Relaxed structures: Fe7Ge4

Biaxial strain was applied to Fe7Ge4 in the (11-20) plane. Positive strain is tensile. The atoms and the rest of the lattice relaxed, so that the only stress is the imposed one.

Fe7Ge4 (P-6m2), spin-polarized, unstable to distortion according to a learned potential, relaxed in PBE:
{"group": "P-6m2", "cell": {"a": 4.064, "c": 9.945}, "sites": [["Fe", "1f", "2/3", "1/3", 0.5], ["Fe", "2g", 0, 0, 0.1237], ["Fe", "2g", 0, 0, 0.3761], ["Fe", "2h", "1/3", "2/3", 0.2391], ["Ge", "1c", "1/3", "2/3", 0], ["Ge", "1d", "1/3", "2/3", 0.5], ["Ge", "2i", "2/3", "1/3", 0.2469]]}

Fe7Ge4 (P-6m2), -1% biaxial strain in the (11-20) plane, spin-polarized, relaxed in PBE:
{"group": "Amm2", "cell": {"a": 9.846, "b": 4.097, "c": 6.968}, "sites": [["Fe", "2b", 0.5, 0, 0.6635], ["Fe", "4c", 0.1235, 0, 0.0013], ["Fe", "4c", 0.2404, 0, 0.3339], ["Fe", "4c", 0.3759, 0, 0.9983], ["Ge", "2a", 0, 0, 0.3364], ["Ge", "2b", 0.5, 0, 0.3291], ["Ge", "4c", 0.2451, 0, 0.6687]]}

Fe7Ge4 (P-6m2), -0.5% biaxial strain in the (11-20) plane, spin-polarized, relaxed in PBE:
{"group": "Amm2", "cell": {"a": 9.895, "b": 4.081, "c": 7.003}, "sites": [["Fe", "2b", 0.5, 0, 0.6648], ["Fe", "4c", 0.1236, 0, 0.0007], ["Fe", "4c", 0.2397, 0, 0.3337], ["Fe", "4c", 0.376, 0, 0.999], ["Ge", "2a", 0, 0, 0.335], ["Ge", "2b", 0.5, 0, 0.3309], ["Ge", "4c", 0.246, 0, 0.6678]]}

Fe7Ge4 (P-6m2), +0.5% biaxial strain in the (11-20) plane, spin-polarized, relaxed in PBE:
{"group": "Amm2", "cell": {"a": 9.995, "b": 4.046, "c": 7.074}, "sites": [["Fe", "2b", 0.5, 0, 0.3316], ["Fe", "4c", 0.1238, 0, 0.0006], ["Fe", "4c", 0.2386, 0, 0.667], ["Fe", "4c", 0.3762, 0, 0.9992], ["Ge", "2a", 0, 0, 0.6682], ["Ge", "2b", 0.5, 0, 0.6644], ["Ge", "4c", 0.2477, 0, 0.3344]]}

Fe7Ge4 (P-6m2), +1% biaxial strain in the (11-20) plane, spin-polarized, relaxed in PBE:
{"group": "Amm2", "cell": {"a": 10.045, "b": 4.031, "c": 7.109}, "sites": [["Fe", "2b", 0.5, 0, 0.3305], ["Fe", "4c", 0.1239, 0, 0.001], ["Fe", "4c", 0.2378, 0, 0.6671], ["Fe", "4c", 0.3763, 0, 0.9986], ["Ge", "2a", 0, 0, 0.6694], ["Ge", "2b", 0.5, 0, 0.6627], ["Ge", "4c", 0.2487, 0, 0.3353]]}

Fe7Ge4 (P-6m2), +1% biaxial strain in the (11-20) plane, other dimensions held, spin-polarized, relaxed in PBE:
{"group": "Amm2", "cell": {"a": 10.045, "b": 4.064, "c": 7.109}, "sites": [["Fe", "2b", 0.5, 0, 0.3313], ["Fe", "4c", 0.1243, 0, 0.0008], ["Fe", "4c", 0.2378, 0, 0.6671], ["Fe", "4c", 0.3763, 0, 0.999], ["Ge", "2a", 0, 0, 0.6683], ["Ge", "2b", 0.5, 0, 0.6641], ["Ge", "4c", 0.2485, 0, 0.3346]]}
